Relaxed structures: CoSi2

Shear strain was applied to CoSi2 between [001] and [110]. The strain is the decrease of the right angle between them, in hundredths of a radian. Only the atoms relaxed in the strained cells.

CoSi2 (Fm-3m), relaxed in PBE (our DFT code):
{"group": "Fm-3m", "cell": {"a": 5.36}, "sites": [["Co", "4a", 0, 0, 0], ["Si", "8c", 0.25, 0.25, 0.25]]}

CoSi2 (Fm-3m), relaxed in optB86b-vdW (VASP):
{"group": "Fm-3m", "cell": {"a": 5.345}, "sites": [["Co", "4a", 0, 0, 0], ["Si", "8c", 0.25, 0.25, 0.25]]}

CoSi2 (Fm-3m), +1.5% shear strain between [001] and [110], relaxed in PBE (our DFT code):
{"group": "C2/m", "cell": {"a": 6.518, "b": 3.79, "c": 3.79, "beta": 124.69}, "sites": [["Co", "2a", 0, 0, 0], ["Si", "4i", 0.2499, 0, 0.7468]]}

CoSi2 (Fm-3m), +3% shear strain between [001] and [110], relaxed in PBE (our DFT code):
{"group": "C2/m", "cell": {"a": 6.472, "b": 3.79, "c": 3.79, "beta": 124.11}, "sites": [["Co", "2a", 0, 0, 0], ["Si", "4i", 0.2499, 0, 0.7435]]}

CoSi2 (Fm-3m), +3% shear strain between [001] and [110], relaxed in LDA (CP2K):
{"group": "C2/m", "cell": {"a": 6.368, "b": 3.729, "c": 3.73, "beta": 124.11}, "sites": [["Co", "2a", 0, 0, 0], ["Si", "4i", 0.25, 0, 0.7437]]}

CoSi2 (Fm-3m), +4.5% shear strain between [001] and [110], relaxed in PBE (our DFT code):
{"group": "C2/m", "cell": {"a": 6.425, "b": 3.79, "c": 3.791, "beta": 123.54}, "sites": [["Co", "2a", 0, 0, 0], ["Si", "4i", 0.2499, 0, 0.7402]]}

CoSi2 (Fm-3m), +4.5% shear strain between [001] and [110], relaxed in optB86b-vdW (VASP):
{"group": "C2/m", "cell": {"a": 6.408, "b": 3.78, "c": 3.78, "beta": 123.54}, "sites": [["Co", "2a", 0, 0, 0], ["Si", "4i", 0.2499, 0, 0.7402]]}

CoSi2 (Fm-3m), +4.5% shear strain between [001] and [110], relaxed in r2SCAN (our DFT code):
{"group": "C2/m", "cell": {"a": 6.372, "b": 3.758, "c": 3.759, "beta": 123.54}, "sites": [["Co", "2a", 0, 0, 0], ["Si", "4i", 0.2499, 0, 0.7403]]}

CoSi2 (Fm-3m), +4.5% shear strain between [001] and [110], relaxed in LDA (CP2K):
{"group": "C2/m", "cell": {"a": 6.322, "b": 3.729, "c": 3.73, "beta": 123.54}, "sites": [["Co", "2a", 0, 0, 0], ["Si", "4i", 0.25, 0.5, 0.2595]]}
